Relaxed structures: WAlO4

Shear strain was applied to WAlO4 between [100] and [010]. The strain is the decrease of the right angle between them, in hundredths of a radian. Only the atoms relaxed in the strained cells.

WAlO4 (C2/m), +1.5% shear strain between [100] and [010], relaxed in HSE06:
{"group": "P-1", "cell": {"a": 4.553, "b": 5.333, "c": 5.406, "alpha": 64.21, "beta": 87.99, "gamma": 88.0}, "sites": [["Al", "2i", 0.4888, 0.2394, 0.239], ["O", "2i", 0.1988, 0.0986, 0.0954], ["O", "2i", 0.2212, 0.616, 0.6125], ["O", "2i", 0.3016, 0.5957, 0.1037], ["O", "2i", 0.3017, 0.1042, 0.5957], ["W", "2i", 0.0005, 0.7278, 0.2726]]}

WAlO4 (C2/m), +1.5% shear strain between [100] and [010], relaxed in PBEsol:
{"group": "P-1", "cell": {"a": 4.563, "b": 5.346, "c": 5.419, "alpha": 64.17, "beta": 88.09, "gamma": 88.1}, "sites": [["Al", "2i", 0.4889, 0.2397, 0.2394], ["O", "2i", 0.1994, 0.0992, 0.0958], ["O", "2i", 0.2222, 0.6164, 0.6129], ["O", "2i", 0.3018, 0.5962, 0.1033], ["O", "2i", 0.3019, 0.1039, 0.596], ["W", "2i", 0.0004, 0.7285, 0.2719]]}

WAlO4 (C2/m), +1.5% shear strain between [100] and [010], relaxed in r2SCAN:
{"group": "P-1", "cell": {"a": 4.56, "b": 5.343, "c": 5.416, "alpha": 64.23, "beta": 88.03, "gamma": 88.04}, "sites": [["Al", "2i", 0.4891, 0.2396, 0.2393], ["O", "2i", 0.1998, 0.0993, 0.0961], ["O", "2i", 0.2225, 0.6166, 0.6132], ["O", "2i", 0.3021, 0.5959, 0.1033], ["O", "2i", 0.3022, 0.1039, 0.5958], ["W", "2i", 0.0005, 0.7282, 0.2723]]}

WAlO4 (C2/m), +3% shear strain between [100] and [010], relaxed in HSE06:
{"group": "P-1", "cell": {"a": 4.553, "b": 5.297, "c": 5.442, "alpha": 64.21, "beta": 87.98, "gamma": 88.0}, "sites": [["Al", "2i", 0.4889, 0.2395, 0.2388], ["O", "2i", 0.1987, 0.1003, 0.0939], ["O", "2i", 0.2211, 0.6178, 0.6109], ["O", "2i", 0.3017, 0.5958, 0.1037], ["O", "2i", 0.3019, 0.1045, 0.5959], ["W", "2i", 0.001, 0.728, 0.2729]]}

WAlO4 (C2/m), +3% shear strain between [100] and [010], relaxed in PBEsol:
{"group": "P-1", "cell": {"a": 4.563, "b": 5.31, "c": 5.455, "alpha": 64.16, "beta": 88.08, "gamma": 88.1}, "sites": [["Al", "2i", 0.489, 0.2398, 0.2393], ["O", "2i", 0.1993, 0.101, 0.0942], ["O", "2i", 0.2221, 0.6183, 0.6112], ["O", "2i", 0.3019, 0.5965, 0.1031], ["O", "2i", 0.3021, 0.1043, 0.596], ["W", "2i", 0.0009, 0.7287, 0.2721]]}

WAlO4 (C2/m), +3% shear strain between [100] and [010], relaxed in r2SCAN:
{"group": "P-1", "cell": {"a": 4.56, "b": 5.307, "c": 5.452, "alpha": 64.22, "beta": 88.02, "gamma": 88.04}, "sites": [["Al", "2i", 0.4892, 0.2398, 0.239], ["O", "2i", 0.1997, 0.101, 0.0946], ["O", "2i", 0.2223, 0.6185, 0.6116], ["O", "2i", 0.3022, 0.596, 0.1032], ["O", "2i", 0.3024, 0.1042, 0.5959], ["W", "2i", 0.001, 0.7284, 0.2726]]}

WAlO4 (C2/m), +4.5% shear strain between [100] and [010], relaxed in HSE06:
{"group": "P-1", "cell": {"a": 4.553, "b": 5.261, "c": 5.478, "alpha": 64.19, "beta": 87.98, "gamma": 88.01}, "sites": [["Al", "2i", 0.4891, 0.2396, 0.2385], ["O", "2i", 0.1984, 0.1021, 0.0925], ["O", "2i", 0.2207, 0.6198, 0.6094], ["O", "2i", 0.302, 0.5961, 0.1037], ["O", "2i", 0.3023, 0.1049, 0.5961], ["W", "2i", 0.0015, 0.7283, 0.2731]]}

WAlO4 (C2/m), +4.5% shear strain between [100] and [010], relaxed in PBEsol:
{"group": "P-1", "cell": {"a": 4.563, "b": 5.273, "c": 5.491, "alpha": 64.15, "beta": 88.08, "gamma": 88.11}, "sites": [["Al", "2i", 0.4891, 0.2399, 0.239], ["O", "2i", 0.199, 0.1028, 0.0926], ["O", "2i", 0.2218, 0.6203, 0.6096], ["O", "2i", 0.3021, 0.5968, 0.103], ["O", "2i", 0.3024, 0.1048, 0.5961], ["W", "2i", 0.0014, 0.7289, 0.2723]]}

WAlO4 (C2/m), +4.5% shear strain between [100] and [010], relaxed in r2SCAN:
{"group": "P-1", "cell": {"a": 4.56, "b": 5.271, "c": 5.489, "alpha": 64.21, "beta": 88.02, "gamma": 88.05}, "sites": [["Al", "2i", 0.4894, 0.2399, 0.2388], ["O", "2i", 0.1996, 0.1027, 0.0932], ["O", "2i", 0.2221, 0.6203, 0.6101], ["O", "2i", 0.3024, 0.5963, 0.1031], ["O", "2i", 0.3027, 0.1047, 0.5961], ["W", "2i", 0.0015, 0.7286, 0.2728]]}
